Computed properties of Pd2Si3Ge (Pn-3m)

This crystal was modelled from CoSi2 (Fm-3m) by replacing 25% of the Si by Ge in an ordered pattern, then replacing Co by Pd.

Method
Structure relaxed by r2SCAN in the program VASP. Also run on that structure: the hybrid HSE06 (VASP). Relaxed separately: PBEsol (VASP) and the machine-learned potential MACE-MPA-0.

Computing times, on virtual CPUs of a shared Intel Xeon server
Method | k-points | One run
r2SCAN (VASP) | 6×6×6 | not given
r2SCAN (GPAW) | 6×6×6 | 6.9 min on 4 CPUs
PBEsol (VASP) | 6×6×6 | not given
MS-PBEl (VASP) | 6×6×6 | not given
r2SCAN+rVV10 (VASP) | 6×6×6 | not given
HSE06 (VASP) | 6×6×6 | not given
MACE-MPA-0 | n/a | under 1 s on 1 CPU
One run is the wall time to compute the 12-atom cell from scratch, at fixed geometry with those k-points, plus any analysis of its bands, orbitals and charges, which differs between methods. HSE06 (VASP) takes its exact exchange from every second k-point along each axis.

A machine-learned potential finds that this structure, once disturbed, distorts and gains at least 9 meV per atom. HSE06 tends to make a metal's bands too wide and its moments too large, so a GGA is often nearer to measurement. The density of states is a broadened average over interpolated bands, and can be 20% or more from the value at the Fermi level itself.

Structure
The crystal is cubic (Pn-3m). Its primitive cell in POSCAR format:
Pd2Si3Ge
1.0
0 -5.8329 0
-5.8329 0 0
0 0 -5.8329
Ge Si Pd
2 6 4
Direct
0.75 0.75 0.75
0.25 0.25 0.25
0.75 0.25 0.25
0.25 0.75 0.25
0.25 0.25 0.75
0.25 0.75 0.75
0.75 0.25 0.75
0.75 0.75 0.25
0 0 0
0 0.5 0.5
0.5 0 0.5
0.5 0.5 0

Properties
Formation energy (eV/atom): r2SCAN gives −0.125, PBEsol gives −0.260, MACE-MPA-0 gives −0.156
Volume per atom (Å³): r2SCAN gives 16.54, PBEsol gives 16.38, MACE-MPA-0 gives 17.08
Density of states within 0.4 eV of E_F (states/eV per atom): r2SCAN gives 0.28, HSE06 gives 0.23, PBEsol gives 0.32

It has no band gap in r2SCAN. It has none in HSE06 either.

Stability
At 0 K, MACE-MPA-0 finds it unstable, with imaginary vibration at the zone centre (down to 59i cm⁻¹).